Relaxed structures: V3IrRh

The Ir and Rh atoms of V3IrRh were arranged in different patterns on the sites that they share. All patterns used one cell of 10 atoms with 4 of these sites, and the atoms and the lattice relaxed.

V3IrRh (Cmcm), relaxed in PBEsol (GPAW):
{"group": "Cmcm", "cell": {"a": 4.125, "b": 15.719, "c": 4.123}, "sites": [["Ir", "4c", 0, 0.0638, 0.75], ["Rh", "4c", 0, 0.4375, 0.75], ["V", "4c", 0, 0.1565, 0.25], ["V", "4c", 0, 0.2505, 0.75], ["V", "4c", 0, 0.3438, 0.25]]}

V3IrRh (I4mm), relaxed in r2SCAN (VASP):
{"group": "I4mm", "cell": {"a": 2.936, "c": 15.777}, "sites": [["Ir", "2a", 0, 0, 0.1863], ["Rh", "2a", 0, 0, 0.8147], ["V", "2a", 0, 0, 0.4047], ["V", "2a", 0, 0, 0.5945], ["V", "2a", 0, 0, 0.9997]]}

V3IrRh (I4mm), relaxed in PBEsol (GPAW):
{"group": "I4mm", "cell": {"a": 2.914, "c": 15.744}, "sites": [["Ir", "2a", 0, 0, 0.187], ["Rh", "2a", 0, 0, 0.8137], ["V", "2a", 0, 0, 0.406], ["V", "2a", 0, 0, 0.5935], ["V", "2a", 0, 0, 0.9999]]}
